Fe9Pt2Ni (P4/mmm)

Fe9Pt2Ni was derived from Fe9Pt2Pd (P4/mmm; itself made from Fe3Pt by substitution) by replacing Pd by Ni.

How was it computed?
VASP relaxed the cell in PBE, with PBE PAW potentials (Fe, Ni, Pt), a 450 eV cutoff, Gaussian smearing of 0.1 eV. That geometry also served for r2SCAN (VASP) and all-electron LDA (FLEUR).

Computing times, on virtual CPUs of a shared server
Method | k-points | One run
PBE (VASP) | 8×8×3 | not given
LDA (FLEUR) | 8×8×3 | 13 min on 4 CPUs
r2SCAN (VASP) | 8×8×3 | not given
One run is the wall time to compute the 12-atom cell from scratch, at fixed geometry with those k-points, plus any analysis of its bands, orbitals and charges, which differs between methods.

The cell's proportions changed by 30% as it relaxed. Relaxed with PBE (GPAW) in place of PBE (VASP), this cell has proportions that differ by 8%, so its geometry is uncertain. The density of states is a broadened average over interpolated bands, and can be 20% or more from the value at the Fermi level itself. Bulk Fe9Pt2Ni was computed with parallel spins. At its relaxed geometry under PBE, one antiparallel start ends about 320 meV per magnetic atom higher, and no other order was tried.

Where are the atoms?
data_Fe9Pt2Ni
_symmetry_space_group_name_H-M 'P4/mmm'
_symmetry_Int_Tables_number 123
_cell_length_a 4.003
_cell_length_b 4.003
_cell_length_c 9.439
_cell_angle_alpha 90
_cell_angle_beta 90
_cell_angle_gamma 90
loop_
_atom_site_label
_atom_site_fract_x
_atom_site_fract_y
_atom_site_fract_z
Fe1 0 0.5 0.5
Fe2 0.5 0.5 0.3269
Fe3 0 0.5 0.1554
Fe4 0.5 0.5 0
Ni1 0 0 0
Pt1 0 0 0.3253

What does the calculation predict?
Property | PBE | r2SCAN | LDA
Formation energy (eV/atom) | −0.038 | n/a | n/a
Spin moment per atom (μB) | 2.17 | 2.31 | 2.10
Volume per atom (Å³) | 12.61 | n/a | n/a
Density of states within 0.4 eV of E_F (states/eV per atom) | 0.94 | 0.67 | 1.13

It has no band gap in PBE, and the states at the Fermi level are mainly Fe d. The force field EAM disagrees on the volume per atom, giving 11.55 Å³. The machine-learned potential PET-OMat-S has no result, as it relaxes the crystal to another structure.